Relaxed structures: InS

In InS, one In atom in 16 was replaced by Mg, W or Pt. All runs used one cell of 32 atoms, in which the atoms and the lattice relaxed.

Mg substituting for In in InS (Pnnm), 1 in 16, relaxed in PBEsol:
32
Lattice="-8.2614 -0.0036 0 4.1307 0.0018 7.8597 0.0024 10.9369 0" pbc="T T T"
In -3.732 1.315 0
Mg -7.942 1.551 0
S -4.115 3.809 0
S -8.244 3.955 0
S -4.139 7.109 0
S -0.034 7.102 0
In -4.544 9.604 0
In -0.327 9.616 0
S -6.256 1.613 1.905
S -1.987 1.623 1.921
In -5.822 4.093 1.949
In -1.639 4.139 1.962
In -6.612 6.769 1.955
In -2.451 6.8 1.97
S -6.23 9.285 1.96
S -2.071 9.296 1.993
In -3.679 1.322 3.931
In 0.451 1.324 3.929
S -4.116 3.809 3.898
S -4.154 7.092 3.92
S -0.023 7.093 3.94
In -4.516 9.594 3.906
S 0.015 3.811 3.961
In -0.385 9.596 3.954
S 2.144 1.625 5.939
In -1.691 4.095 5.911
In 2.492 4.141 5.898
In -2.482 6.771 5.905
In 1.679 6.802 5.889
S -2.1 9.287 5.9
S 2.06 9.297 5.867
S -2.125 1.615 5.954

Mg substituting for In in InS (Pnnm), 1 in 16, relaxed in r2SCAN (doubtful: it relaxed to a cell whose proportions differ from the given one's by over 8%):
32
Lattice="-9.0183 0.0078 0 4.5091 -0.0039 7.9464 -0.0124 10.8084 0" pbc="T T T"
In -3.956 1.289 0
Mg -8.392 1.546 0
S -4.665 3.719 0
S -0.154 3.811 0
S -8.901 7.032 0
S -4.383 7.09 0
In -5.083 9.527 0
In -0.47 9.467 0
S -6.94 1.646 1.98
S -2.361 1.667 1.973
In -6.252 4.073 1.995
In -1.708 4.121 1.98
In -7.321 6.669 1.99
In -2.798 6.7 1.989
S -6.677 9.131 1.976
S -2.118 9.145 1.99
In -3.96 1.3 3.964
In 0.549 1.296 3.982
S -4.643 3.736 3.964
S -0.134 3.732 3.982
S -4.396 7.08 3.96
S 0.113 7.076 3.986
In -5.069 9.521 3.956
In -0.56 9.517 3.991
S -2.43 1.642 5.967
S 2.148 1.664 5.974
In -1.743 4.069 5.952
In 2.801 4.117 5.966
In -2.811 6.665 5.956
In 1.711 6.696 5.957
S -2.168 9.127 5.971
S 2.391 9.141 5.956

W substituting for In in InS (Pnnm), 1 in 16, spin-polarized, relaxed in PBEsol:
32
Lattice="-7.866 0.0097 0 3.933 -0.0049 7.8553 -0.0115 11.3286 0" pbc="T T T"
In -3.94 1.373 0
W -0.006 1.708 0
S -3.921 3.928 0
S -7.864 4.071 0
S -3.948 7.336 0
S -0.017 7.544 0
In -3.933 9.871 0
In -7.866 10.186 0
S -6.125 1.702 1.696
S -1.749 1.682 1.696
In -6.004 7.097 1.947
In -5.809 4.285 1.959
In -1.94 4.275 1.976
In -2.013 7.092 1.965
S -2.02 9.648 2.026
S -5.86 9.651 2.025
In -0.002 1.309 3.691
S -3.928 3.822 3.862
S -0.019 7.288 3.898
In -3.938 9.835 3.861
S 0.005 3.817 3.994
S -3.952 7.293 3.958
In -0.005 9.83 3.994
In -3.935 1.314 4.164
S -1.927 9.646 5.83
S 1.913 9.643 5.829
In -1.876 4.28 5.896
In 1.993 4.27 5.879
In -2.071 7.092 5.908
In 1.92 7.087 5.89
S -2.192 1.697 6.159
S 2.184 1.678 6.159

W substituting for In in InS (Pnnm), 1 in 16, spin-polarized, relaxed in r2SCAN (doubtful):
32
Lattice="-8.4792 -0.0208 0 4.2396 0.0104 8.0311 0.0312 11.0556 0" pbc="T T T"
In -3.802 1.276 0
W -8.455 1.632 0
S -4.217 3.764 0
S -8.441 4.048 0
S -4.099 7.179 0
S -8.4 7.302 0
In -4.618 9.655 0
In -0.331 9.88 0
S -6.662 1.69 1.725
S -1.825 1.736 1.752
In -5.915 4.132 1.935
In -6.769 6.822 1.953
In -2.512 6.899 2.039
S -6.207 9.308 2.001
In -1.585 4.272 2.054
S -2.066 9.355 2.095
In 0.134 1.26 3.587
S -4.27 3.704 3.901
S 0.108 7.141 3.971
In -4.594 9.602 3.953
S -0.031 3.714 4.13
S -4.131 7.13 4.06
In -0.354 9.612 4.078
In -4.105 1.25 4.444
S 2.174 9.365 5.936
In 2.654 4.282 5.977
In 1.728 6.91 5.992
S -1.967 9.318 6.03
In -1.675 4.143 6.096
In -2.529 6.833 6.078
S -2.423 1.7 6.306
S 2.415 1.746 6.279

Pt substituting for In in InS (Pnnm), 1 in 16, relaxed in PBEsol:
32
Lattice="-7.8202 0.0027 0.001 3.9091 -0.0036 7.8434 0.0042 11.2248 -0.003" pbc="T T T"
In -3.916 1.344 0.001
Pt -0.005 1.567 -0.001
S -3.915 3.893 0.002
S -0.004 3.982 0.001
S -6.118 1.638 1.71
S -1.709 1.635 1.704
In -1.952 4.221 1.946
In -5.904 7.024 1.921
In -1.921 7.019 1.924
In -5.88 4.223 1.951
S -5.887 9.586 1.981
S -1.938 9.583 1.978
In -0.003 1.332 3.746
S -3.914 3.826 3.802
In -3.905 9.774 3.816
S -3.915 7.246 3.89
S -0.005 7.244 3.943
S -0.007 3.826 4.044
In 0.003 9.772 4.009
In -3.922 1.333 4.098
In -1.966 4.221 5.931
In 1.95 4.219 5.932
In -1.994 7.019 5.863
In 1.988 7.016 5.86
S -1.976 9.583 5.857
S 1.971 9.58 5.858
S -2.212 1.632 6.138
S 2.197 1.63 6.136
S -0.006 7.26 7.839
S 3.907 7.431 7.836
In 0.005 9.785 7.832
In -3.908 10.069 7.837
